Relaxed structures from a DFT study of interstitial Mg in Te (P3121)

They can include metastable forms and reference structures, such as a clean host or a free molecule. Learned potentials proposed many of the starting structures, and made any amorphous part.

A periodic cell (MgTe54, charge +2), relaxed in DD-RSH-CAM:
55
Lattice="-13.4167 0 0 -6.7084 -11.6192 0 -6.7084 3.8731 11.8911" pbc="T T T"
Te -9.575 -8.791 0.025
Te -11.783 -4.918 0.024
Te -7.3 -4.948 0.005
Te -5.047 -1.067 0.007
Mg -16.295 -10.016 0.782
Te -7.844 -7.724 2.023
Te -10.013 -3.869 2.01
Te -5.522 -3.887 1.997
Te -14.471 -3.808 1.983
Te -12.304 -0.009 2.001
Te -3.29 0.009 1.988
Te -12.207 -7.657 2.055
Te -16.792 -7.479 2.055
Te -7.657 -0.117 2.056
Te -16.233 -2.806 3.938
Te -14.023 1.057 3.947
Te -14.025 -6.659 3.955
Te -9.573 -6.732 3.984
Te -7.26 -2.934 3.987
Te -11.759 -2.848 3.969
Te -9.432 0.9 4.019
Te -5.036 1.022 3.953
Te -18.575 -6.648 4.053
Te -14.026 -8.787 5.938
Te -14.045 -1.063 5.933
Te -22.945 -8.857 5.955
Te -18.488 -8.807 5.961
Te -20.706 -4.977 6.003
Te -16.264 -4.894 5.965
Te -11.818 -4.942 5.962
Te -9.537 -1.165 5.987
Te -18.482 -1.066 5.964
Te -21.071 -7.826 7.882
Te -16.684 -7.731 7.92
Te -12.282 -7.734 7.916
Te -10.026 -3.885 7.926
Te -18.916 -3.832 7.944
Te -14.501 -3.834 7.932
Te -16.698 0.002 7.934
Te -12.234 -0.022 7.899
Te -7.736 -0.002 7.93
Te -22.933 -6.891 9.765
Te -20.692 -2.721 9.832
Te -11.758 -2.717 9.81
Te -18.43 -6.737 9.87
Te -14.002 -6.673 9.88
Te -16.249 -2.825 9.895
Te -18.457 1.031 9.89
Te -13.95 0.991 9.878
Te -9.488 1.091 9.859
Te -20.537 -4.804 11.839
Te -16.279 2.637 11.849
Te -11.915 -4.731 11.867
Te -9.524 -0.952 11.863
Te -7.339 2.841 11.875

A periodic cell (MgTe54, charge +1, net moment 1 μB), relaxed in DD-RSH-CAM:
55
Lattice="-13.4167 0 0 -6.7084 -11.6192 0 -6.7084 3.8731 11.8911" pbc="T T T"
Te -9.571 -8.789 0.012
Te -13.854 -8.668 0
Te -16.265 -4.945 0
Te -11.75 -4.914 0.024
Mg -16.442 -9.892 0.869
Te -12.381 -0.007 1.949
Te -7.73 -7.726 2.015
Te -5.527 -3.876 1.985
Te -14.47 -3.808 1.98
Te -9.968 -3.843 2.002
Te -3.313 0.014 1.98
Te -12.061 -7.624 2.096
Te -7.676 -0.022 2.055
Te -16.554 -7.419 2.225
Te -16.239 -2.829 3.929
Te -14.064 1.049 3.922
Te -18.543 -6.685 4.008
Te -9.481 -6.719 3.969
Te -13.838 -6.605 4.003
Te -11.732 -2.867 3.959
Te -7.261 -2.91 3.972
Te -9.452 0.947 4.037
Te -5.037 1.031 3.957
Te -18.53 -8.794 5.948
Te -14.002 -8.776 5.948
Te -11.791 -4.979 5.938
Te -16.277 -4.905 5.948
Te -14.06 -1.043 5.919
Te -22.938 -8.819 5.967
Te -20.723 -4.974 5.977
Te -9.55 -1.169 5.988
Te -18.491 -1.063 5.958
Te -21.049 -7.764 7.902
Te -16.679 -7.724 7.936
Te -12.282 -7.746 7.939
Te -14.493 -3.851 7.924
Te -9.969 -3.889 7.945
Te -18.913 -3.832 7.948
Te -16.681 0.025 7.93
Te -12.247 0.001 7.895
Te -7.748 -0.008 7.932
Te -22.94 -6.788 9.772
Te -14.179 -6.8 9.819
Te -11.752 -2.83 9.846
Te -18.458 -6.715 9.871
Te -20.664 -2.761 9.87
Te -16.225 -2.836 9.891
Te -18.446 1.027 9.889
Te -13.965 1.005 9.864
Te -9.538 0.993 9.874
Te -12.089 -4.937 11.691
Te -7.459 2.74 11.834
Te -16.275 2.758 11.847
Te -14.017 -1.074 11.889
Te -11.803 2.824 11.889

A periodic cell (MgTe54), relaxed in DD-RSH-CAM:
55
Lattice="-13.4167 0 0 -6.7084 -11.6192 0 -6.7084 3.8731 11.8911" pbc="T T T"
Te -9.585 -8.79 0.001
Te -13.837 -8.666 0.012
Te -16.281 -5.02 0.039
Te -11.735 -4.923 0.029
Mg -16.463 -9.735 0.878
Te -12.413 0.002 1.903
Te -7.635 -7.753 1.996
Te -5.539 -3.88 1.972
Te -14.476 -3.801 1.968
Te -9.955 -3.83 1.993
Te -7.715 0.031 2.048
Te -3.331 0.021 1.964
Te -11.924 -7.597 2.152
Te -16.419 -7.377 2.367
Te -16.248 -2.853 3.917
Te -14.078 1.036 3.9
Te -5.047 1.033 3.949
Te -18.576 -6.713 3.959
Te -9.381 -6.71 3.963
Te -13.665 -6.557 4.038
Te -11.706 -2.876 3.954
Te -7.26 -2.911 3.961
Te -9.488 0.98 4.035
Te -18.577 -8.787 5.93
Te -13.984 -8.74 5.944
Te -11.719 -4.984 5.942
Te -16.28 -4.923 5.92
Te -14.06 -1.024 5.91
Te -22.936 -8.785 5.972
Te -20.727 -4.977 5.97
Te -9.553 -1.148 5.992
Te -5.082 -1.047 5.952
Te -16.704 -7.751 7.934
Te -21.048 -7.744 7.92
Te -14.498 -3.873 7.911
Te -16.696 0.034 7.921
Te -12.263 0.012 7.897
Te -7.774 -0.008 7.933
Te -12.308 -7.742 7.974
Te -9.93 -3.871 7.98
Te -18.907 -3.835 7.95
Te -14.325 -6.864 9.796
Te -22.968 -6.742 9.78
Te -18.504 -6.71 9.866
Te -16.205 -2.865 9.89
Te -11.749 -2.888 9.879
Te -20.646 -2.795 9.89
Te -9.595 0.906 9.879
Te -18.447 1.019 9.894
Te -13.981 0.997 9.868
Te -12.133 -5.061 11.639
Te -7.535 2.698 11.79
Te -14.017 -1.089 11.885
Te -16.292 2.828 11.851
Te -11.828 2.837 11.878

A periodic cell (Te54), relaxed in HSE06:
54
Lattice="-13.4167 0 0 -6.7084 -11.6192 0 -6.7084 3.8731 11.8911" pbc="T T T"
Te -18.45 -8.784 0.016
Te -9.506 -8.776 0.009
Te -13.933 -8.749 0.021
Te -16.221 -4.913 0.014
Te -11.708 -4.889 0.021
Te -7.275 -4.901 0.013
Te -13.985 -1.045 0.007
Te -9.483 -1.015 0.023
Te -5.049 -1.03 0.011
Te -16.718 -7.744 1.993
Te -12.197 -7.721 2
Te -7.765 -7.746 1.983
Te -14.489 -3.868 1.982
Te -9.973 -3.851 1.999
Te -5.537 -3.862 1.985
Te -12.26 -0.008 1.985
Te -7.749 0.027 1.999
Te -3.304 0.004 1.981
Te -18.44 -6.746 3.942
Te -13.921 -6.724 3.945
Te -9.467 -6.73 3.943
Te -16.202 -2.874 3.941
Te -11.7 -2.853 3.949
Te -7.233 -2.848 3.95
Te -13.974 0.99 3.943
Te -9.482 1.018 3.949
Te -4.996 1.028 3.948
Te -16.218 -4.921 5.947
Te -22.917 -8.756 5.966
Te -18.477 -8.8 5.953
Te -13.945 -8.765 5.951
Te -20.67 -4.883 5.963
Te -11.697 -4.897 5.96
Te -13.999 -1.055 5.952
Te -18.439 -1.01 5.959
Te -9.489 -1.02 5.958
Te -16.738 -7.76 7.927
Te -21.168 -7.726 7.939
Te -12.225 -7.734 7.942
Te -18.92 -3.856 7.936
Te -14.484 -3.887 7.929
Te -9.981 -3.851 7.947
Te -16.7 0.021 7.934
Te -12.263 -0.009 7.93
Te -7.77 0.018 7.942
Te -22.876 -6.714 9.907
Te -18.434 -6.736 9.892
Te -13.955 -6.749 9.896
Te -16.185 -2.865 9.89
Te -11.723 -2.87 9.896
Te -20.625 -2.847 9.905
Te -18.406 1.024 9.899
Te -13.964 1.012 9.892
Te -9.493 1.007 9.897

A periodic cell (MgTe54), relaxed in HSE06:
55
Lattice="-13.4167 0 0 -6.7084 -11.6192 0 -6.7084 3.8731 11.8911" pbc="T T T"
Te -11.66 -4.853 0.012
Te -16.28 -5.058 0.108
Mg -16.234 -9.302 0.84
Te -7.661 -7.847 1.9
Te -12.434 -0.058 1.887
Te -3.376 -0.022 1.949
Te -5.604 -3.896 1.986
Te -14.501 -3.836 1.983
Te -9.922 -3.788 1.978
Te -7.856 0.086 2.024
Te -11.826 -7.594 2.13
Te -16.432 -7.24 2.675
Te -9.326 -6.75 3.904
Te -16.253 -2.914 3.918
Te -11.661 -2.876 3.948
Te -14.101 0.919 3.88
Te -5.027 1.029 3.936
Te -18.796 -6.812 3.967
Te -7.272 -2.86 3.965
Te -9.573 1.007 4.044
Te -13.488 -6.58 4.053
Te -18.69 -8.866 5.926
Te -13.923 -8.721 5.914
Te -16.277 -4.98 5.884
Te -14.075 -1.078 5.915
Te -5.071 -0.991 5.942
Te -9.521 -8.736 5.952
Te -11.557 -4.911 5.969
Te -7.328 -4.841 6.02
Te -9.551 -1.092 5.986
Te -16.839 -7.866 7.861
Te -21.138 -7.702 7.923
Te -14.546 -3.962 7.873
Te -18.891 -3.817 7.932
Te -12.332 -0.037 7.913
Te -7.818 0.004 7.946
Te -16.719 0.06 7.908
Te -12.35 -7.762 7.987
Te -9.903 -3.815 8.025
Te -14.357 -6.98 9.788
Te -18.513 -6.816 9.837
Te -22.973 -6.666 9.809
Te -16.194 -2.906 9.839
Te -11.772 -2.958 9.907
Te -20.56 -2.738 9.883
Te -9.616 0.814 9.922
Te -18.428 1.045 9.885
Te -14.011 0.984 9.869
Te -12.033 -5.142 11.668
Te -16.277 -4.942 11.843
Te -7.524 2.659 11.807
Te -20.349 -4.719 11.871
Te -14.028 -1.064 11.878
Te -11.857 2.806 11.881
Te -16.307 2.917 11.864

A periodic cell (MgTe54), relaxed in DD-RSH-CAM:
55
Lattice="-13.4167 0 0 -6.7084 -11.6192 0 -6.7084 3.8731 11.8911" pbc="T T T"
Te -7.346 -4.975 0.004
Te -11.688 -4.874 0.011
Te -16.287 -5.032 0.075
Mg -16.206 -9.306 0.824
Te -7.636 -7.846 1.935
Te -12.393 -0.052 1.912
Te -3.343 -0.018 1.942
Te -5.583 -3.893 1.99
Te -14.464 -3.822 1.973
Te -9.919 -3.799 1.99
Te -7.867 0.079 2.004
Te -11.808 -7.588 2.123
Te -16.425 -7.231 2.651
Te -9.353 -6.741 3.935
Te -16.25 -2.886 3.91
Te -11.693 -2.85 3.946
Te -14.1 0.942 3.896
Te -5.034 1.046 3.921
Te -18.793 -6.803 3.97
Te -13.536 -6.564 4.022
Te -7.286 -2.856 3.968
Te -9.589 1.019 4.043
Te -18.676 -8.885 5.949
Te -13.947 -8.746 5.909
Te -16.275 -4.983 5.893
Te -14.092 -1.106 5.923
Te -5.087 -1.011 5.925
Te -22.948 -8.793 5.97
Te -11.616 -4.94 5.971
Te -7.344 -4.861 6.026
Te -9.579 -1.107 5.975
Te -16.767 -7.838 7.87
Te -21.119 -7.719 7.946
Te -14.503 -3.934 7.896
Te -18.851 -3.792 7.919
Te -12.304 -0.047 7.929
Te -7.785 0.017 7.926
Te -16.687 0.051 7.907
Te -12.307 -7.754 7.952
Te -9.918 -3.839 8.037
Te -14.319 -6.907 9.78
Te -18.512 -6.782 9.823
Te -23.021 -6.709 9.836
Te -20.571 -2.698 9.849
Te -11.805 -2.965 9.929
Te -16.206 -2.89 9.856
Te -9.614 0.871 9.9
Te -14.028 0.983 9.873
Te -18.441 1.06 9.871
Te -12.05 -5.167 11.741
Te -20.34 -4.713 11.824
Te -7.514 2.672 11.799
Te -16.275 -4.981 11.852
Te -16.349 2.824 11.863
Te -11.866 2.797 11.867
